Relaxed structures: ScHfCo4

One point defect at a time was put into ScHfCo4: Co vacancy; Hf vacancy. The perfect cell has 24 atoms. Its lattice was held, and the atoms relaxed.

ScHfCo4 (F-43m), relaxed in r2SCAN:
{"group": "F-43m", "cell": {"a": 6.783}, "sites": [["Co", "16e", 0.1252, 0.1252, 0.6252], ["Hf", "4c", 0.25, 0.25, 0.25], ["Sc", "4a", 0, 0, 0]]}

A neutral Co vacancy in ScHfCo4 (F-43m), 24-atom cell, spin-polarized, relaxed in r2SCAN:
{"group": "R3m", "cell": {"a": 9.593, "c": 11.749}, "sites": [["Co", "9b", 0.0011, 0.5005, 0.3749], ["Co", "9b", 0.0816, 0.1633, 0.5376], ["Co", "9b", 0.1636, 0.0818, 0.2111], ["Co", "18c", 0.0821, 0.4155, 0.5418], ["Hf", "3a", 0, 0, 0.7497], ["Hf", "9b", 0.0025, 0.5012, 0.7519], ["Sc", "3a", 0, 0, 0.9985], ["Sc", "9b", 0.0018, 0.5009, 0.9999]]}

A neutral Co vacancy in ScHfCo4 (F-43m), 24-atom cell, spin-polarized, relaxed in PBEsol:
{"group": "R3m", "cell": {"a": 9.548, "c": 11.694}, "sites": [["Co", "9b", 0.0013, 0.5007, 0.3745], ["Co", "9b", 0.082, 0.164, 0.5402], ["Co", "9b", 0.164, 0.082, 0.2079], ["Co", "18c", 0.0827, 0.416, 0.542], ["Hf", "3a", 0, 0, 0.7502], ["Hf", "9b", 0.0024, 0.5012, 0.752], ["Sc", "3a", 0, 0, 0.9978], ["Sc", "9b", 0.0023, 0.5012, 0.0004]]}

A neutral Hf vacancy in ScHfCo4 (F-43m), 24-atom cell, spin-polarized, relaxed in r2SCAN:
{"group": "P-43m", "cell": {"a": 6.783}, "sites": [["Co", "4e", 0.1223, 0.1223, 0.8777], ["Co", "12i", 0.1132, 0.3666, 0.6334], ["Hf", "3d", 0, 0, 0.5], ["Sc", "4e", 0.2955, 0.2955, 0.2955]]}

A neutral Hf vacancy in ScHfCo4 (F-43m), 24-atom cell, spin-polarized, relaxed in PBEsol:
{"group": "P-43m", "cell": {"a": 6.751}, "sites": [["Co", "4e", 0.1229, 0.1229, 0.8771], ["Co", "12i", 0.1127, 0.367, 0.633], ["Hf", "3d", 0, 0, 0.5], ["Sc", "4e", 0.2896, 0.2896, 0.2896]]}
